Relaxed structures: InSnCrCl6

Shear strain was applied to InSnCrCl6 between [1-100] and [11-20]. The strain is the decrease of the right angle between them, in hundredths of a radian. Indices refer to the conventional cell of the ordered crystal (P3). Only the atoms relaxed in the strained cells.

InSnCrCl6 (P3), spin-polarized, relaxed in r2SCAN+rVV10:
{"group": "P3", "cell": {"a": 6.743, "c": 5.635}, "sites": [["Cl", "3d", 0.0011, 0.4666, 0.2006], ["Cl", "3d", 0.1187, 0.781, 0.6659], ["Cr", "1b", "1/3", "2/3", 0.4468], ["In", "1a", 0, 0, 0.1819], ["Sn", "1c", "2/3", "1/3", 0.5295]]}

InSnCrCl6 (P3), +1.5% shear strain between [1-100] and [11-20], spin-polarized, relaxed in r2SCAN+rVV10:
9
Lattice="5.8641 3.4148 0 -5.8136 3.3273 0 0 0 5.6342" pbc="T T T"
In -5.802 3.329 1.018
Cl -2.708 1.554 1.143
Cl 2.724 1.587 1.128
Cl 0.01 3.593 1.122
Cr -1.922 3.355 2.518
Sn 1.96 3.377 2.985
Cl -1.245 5.196 3.743
Cl -0.661 1.871 3.751
Cl -3.833 3.021 3.764

InSnCrCl6 (P3), +1.5% shear strain between [1-100] and [11-20], spin-polarized, relaxed in rVV10:
9
Lattice="5.9172 3.4458 0 -5.8662 3.3574 0 0 0 5.6882" pbc="T T T"
In -5.854 3.358 0.807
Cl -2.681 1.558 1.167
Cl -0.005 3.677 1.151
Cl -3.153 4.922 1.16
Cr -1.939 3.385 2.558
Sn 1.98 3.419 3.079
Cl -0.608 1.926 3.811
Cl -3.862 2.967 3.827
Cl -1.324 5.268 3.813

InSnCrCl6 (P3), +3% shear strain between [1-100] and [11-20], spin-polarized, relaxed in r2SCAN+rVV10:
9
Lattice="5.8894 3.4586 0 -5.7883 3.2835 0 0 0 5.6342" pbc="T T T"
In -5.765 3.287 1.008
Cl 2.722 1.607 1.127
Cl 0.027 3.588 1.115
Cl -2.696 1.53 1.155
Cr -1.897 3.339 2.519
Sn 1.975 3.386 2.987
Cl -0.628 1.864 3.749
Cl -1.213 5.188 3.735
Cl -3.799 3.004 3.777

InSnCrCl6 (P3), +3% shear strain between [1-100] and [11-20], spin-polarized, relaxed in rVV10:
9
Lattice="5.9427 3.4899 0 -5.8407 3.3132 0 0 0 5.6882" pbc="T T T"
In -5.817 3.315 0.804
Cl 0.012 3.673 1.143
Cl -2.67 1.537 1.176
Cl -3.129 4.901 1.16
Cr -1.914 3.368 2.558
Sn 1.993 3.435 3.08
Cl -0.574 1.916 3.806
Cl -3.827 2.947 3.838
Cl -1.29 5.256 3.81

InSnCrCl6 (P3), +4.5% shear strain between [1-100] and [11-20], spin-polarized, relaxed in r2SCAN+rVV10:
9
Lattice="5.9147 3.5024 0 -5.763 3.2397 0 0 0 5.6342" pbc="T T T"
In -5.727 3.249 0.956
Cl 2.72 1.626 1.132
Cl 0.042 3.585 1.112
Cl 3.232 5.009 1.171
Cr -1.872 3.322 2.526
Sn 1.987 3.397 2.994
Cl -1.183 5.18 3.734
Cl -0.593 1.856 3.751
Cl -3.763 2.984 3.796

InSnCrCl6 (P3), +4.5% shear strain between [1-100] and [11-20], spin-polarized, relaxed in rVV10:
9
Lattice="5.9682 3.5341 0 -5.8152 3.269 0 0 0 5.6882" pbc="T T T"
In -5.778 3.274 0.798
Cl 0.027 3.671 1.135
Cl -2.657 1.515 1.184
Cl 2.709 1.61 1.162
Cr -1.889 3.351 2.558
Sn 2.008 3.453 3.081
Cl -0.541 1.905 3.799
Cl -1.258 5.244 3.807
Cl -3.791 2.925 3.85
